Relaxed structures: InBNSb

Films of InBNSb with (11-20) faces were cut to different thicknesses. Each has the bulk's composition, and bare surfaces. Indices refer to the conventional cell of the ordered crystal (R3m). The in-plane lattice was held at the bulk's, and all atoms relaxed.

The (11-20) surface of InBNSb (R3m), 3.6 Å film, relaxed in PBEsol:
8
Lattice="6.3836 0.0009 0 -2.05 5.9196 0 0 0 14.8084" pbc="T T F"
Sb 1.164 4.062 6.093
N 4.812 0.616 6.863
In 5.456 2.592 7.128
B 3.56 0.132 7.187
B 2.535 3.091 7.621
In 4.431 5.552 7.681
N 3.787 3.576 7.946
Sb 2.189 1.102 8.715

The (11-20) surface of InBNSb (R3m), 5.4 Å film, relaxed in PBEsol:
12
Lattice="6.3836 0.0009 0 -2.05 5.9196 0 0 0 16.6169" pbc="T T F"
Sb 1.513 3.699 6.218
N 4.881 0.726 6.643
In 5.088 2.887 6.566
B 3.723 0.019 6.744
Sb 2.22 0.856 8.308
B 2.453 3.163 8.308
N 3.861 3.631 8.308
In 3.986 5.813 8.308
B 3.723 0.019 9.873
N 4.881 0.726 9.974
In 5.088 2.887 10.051
Sb 1.513 3.699 10.399

The (11-20) surface of InBNSb (R3m), 7.2 Å film, relaxed in PBEsol:
16
Lattice="6.3836 0.0009 0 -2.05 5.9196 0 0 0 18.4253" pbc="T T F"
Sb 1.57 3.678 6.252
In 4.949 2.939 6.451
N 4.927 0.732 6.666
B 1.741 5.918 6.766
Sb 2.269 0.804 8.293
B 2.521 3.147 8.305
In 3.999 5.809 8.323
N 3.909 3.615 8.378
N 4.934 0.656 10.047
B 3.546 0.188 10.12
In 5.024 2.849 10.102
Sb 1.244 3.764 10.132
B 2.766 2.959 11.659
N 3.902 3.692 11.76
In 3.924 5.899 11.975
Sb 2.595 0.718 12.173

The (11-20) surface of InBNSb (R3m), 9.0 Å film, relaxed in PBEsol:
20
Lattice="6.3836 0.0009 0 -2.05 5.9196 0 0 0 20.2338" pbc="T T F"
Sb 1.598 3.688 6.231
In 4.922 2.975 6.423
N 4.955 0.777 6.746
B 1.81 5.903 6.763
Sb 2.292 0.796 8.279
B 2.528 3.129 8.283
N 3.915 3.614 8.407
In 4.019 5.805 8.368
B 3.528 0.136 10.117
N 4.925 0.616 10.117
In 4.99 2.823 10.117
Sb 1.241 3.735 10.117
N 3.915 3.614 11.827
In 4.019 5.805 11.865
Sb 2.292 0.796 11.955
B 2.528 3.129 11.95
N 4.955 0.777 13.487
B 1.81 5.903 13.471
In 4.922 2.975 13.811
Sb 1.598 3.688 14.002
